Relaxed structures: YPtSb

Biaxial strain was applied to YPtSb in the (001) plane. Positive strain is tensile. The atoms and the rest of the lattice relaxed, so that the only stress is the imposed one.

YPtSb (F-43m), -2% biaxial strain in the (001) plane, relaxed in PBEsol:
{"group": "I-4m2", "cell": {"a": 4.525, "c": 6.647}, "sites": [["Pt", "2d", 0, 0.5, 0.75], ["Sb", "2a", 0, 0, 0], ["Y", "2b", 0, 0, 0.5]]}

YPtSb (F-43m), -1% biaxial strain in the (001) plane, relaxed in PBEsol:
{"group": "I-4m2", "cell": {"a": 4.571, "c": 6.587}, "sites": [["Pt", "2d", 0, 0.5, 0.75], ["Sb", "2a", 0, 0, 0], ["Y", "2b", 0, 0, 0.5]]}

YPtSb (F-43m), +1% biaxial strain in the (001) plane, relaxed in PBEsol:
{"group": "I-4m2", "cell": {"a": 4.664, "c": 6.476}, "sites": [["Pt", "2d", 0, 0.5, 0.75], ["Sb", "2a", 0, 0, 0], ["Y", "2b", 0, 0, 0.5]]}

YPtSb (F-43m), +2% biaxial strain in the (001) plane, relaxed in PBEsol:
{"group": "I-4m2", "cell": {"a": 4.71, "c": 6.426}, "sites": [["Pt", "2d", 0, 0.5, 0.75], ["Sb", "2a", 0, 0, 0], ["Y", "2b", 0, 0, 0.5]]}

YPtSb (F-43m), +2% biaxial strain in the (001) plane, other dimensions held, relaxed in PBEsol:
{"group": "I-4m2", "cell": {"a": 4.71, "c": 6.53}, "sites": [["Pt", "2d", 0, 0.5, 0.75], ["Sb", "2a", 0, 0, 0], ["Y", "2b", 0, 0, 0.5]]}
